Crystal record: ScAuIn (P-62m)

The starting structure is a calculated one from the Open Quantum Materials Database.

Method
r2SCAN: meta-GGA DFT (our DFT code), gave the structure
HSE06: hybrid DFT (our DFT code), at the r2SCAN geometry
PBEsol: plane-wave DFT (our DFT code), relaxed for itself

Computing times, on virtual CPUs of a shared AMD EPYC server
Method | k-points | One run
r2SCAN (our DFT code) | 5×5×9 | 56 s on 1 CPU
r2SCAN (VASP) | 5×5×9 | not given
PBEsol (our DFT code) | 5×5×9 | 32 s on 1 CPU
r2SCAN+SOC (our DFT code) | 5×5×9 | 95 s on 2 CPUs
HSE06 (our DFT code) | 5×5×9 | 64 s on 8 CPUs
One run is the wall time to compute the 9-atom cell from scratch, at fixed geometry with those k-points, plus any analysis of its bands, orbitals and charges, which differs between methods.

HSE06 tends to make a metal's bands too wide and its moments too large, so a GGA is often nearer to measurement. The density of states is a broadened average over interpolated bands, and can be 20% or more from the value at the Fermi level itself.

Structure
The crystal is hexagonal (P-62m). Its primitive cell in JSON:
{"lattice_angstrom": [[7.6405, 0.0, 0.0], [-3.8202, 6.6169, 0.0], [0.0, 0.0, 3.6323]], "species": ["Sc", "Sc", "Sc", "In", "In", "In", "Au", "Au", "Au"], "fractional": [[0.394, 0.0, 0.0], [0.606, 0.606, 0.0], [0.0, 0.394, 0.0], [0.7254, 0.0, 0.5], [0.2746, 0.2746, 0.5], [0.0, 0.7254, 0.5], [0.0, 0.0, 0.0], [0.3333, 0.6667, 0.5], [0.6667, 0.3333, 0.5]]}

Stability
At 0 K, PBEsol finds no imaginary vibration at the zone centre, though the machine-learned potential PET-OMat-S finds it unstable, with imaginary vibration in a supercell of 18 atoms (down to 35i cm⁻¹).

Properties
Property | r2SCAN | HSE06 | PBEsol
Formation energy (eV/atom) | −0.757 | n/a | −0.709
Volume per atom (Å³) | 20.40 | n/a | 19.91
Bulk modulus (GPa) | n/a | n/a | 106
Density of states at E_F (states/eV per atom) | 0.26 | 0.19 | 0.32
Shear modulus (GPa) | n/a | n/a | 55

It has no band gap in r2SCAN. It has none in HSE06 either.